Trigonal W3VSSe7 from first principles

W3VSSe7 was modelled from W3MoSSe7 (P3m1; itself made from WSe2 by substitution) by replacing Mo by V.

VASP relaxed the cell in PBE+D3(BJ), with PBE PAW potentials (S, V_sv, Se, W_sv), a 500 eV cutoff, Gaussian smearing of 0.1 eV.

Computing times, on virtual CPUs of a shared server
Method | k-points | One run
PBE+D3(BJ) (VASP) | 12×12×2 | 4.6 min on 8 CPUs
One run is the wall time to compute the 12-atom cell from scratch, at fixed geometry with those k-points, plus any analysis of its bands, orbitals and charges, which differs between methods.

The density of states is a broadened average over interpolated bands, and can be 20% or more from the value at the Fermi level itself. The formation energy's elemental references include the S8 molecule. The spins were started parallel, and another order may lie lower.

The crystal is trigonal (P3m1). Its primitive cell in fractional coordinates:
a, b, c = 3.265, 3.265, 25.179 Å; α, β, γ = 90°, 90°, 120°
S 0 0 0.9399
Se 0.6667 0.3333 0.5572
Se 0 0 0.8118
Se 0.6667 0.3333 0.6917
Se 0.6667 0.3333 0.0571
Se 0 0 0.3106
Se 0.6667 0.3333 0.1915
Se 0 0 0.4378
V 0.6667 0.3333 0.3742
W 0 0 0.6245
W 0.6667 0.3333 0.8794
W 0 0 0.1243

Property | PBE+D3(BJ)
Formation energy (eV/atom) | −0.634
Spin moment per atom (μB) | 0.07
Volume per atom (Å³) | 19.37
Density of states within 0.4 eV of E_F (states/eV per atom) | 0.17

It has no band gap in PBE+D3(BJ), and the states at the Fermi level are mainly V d.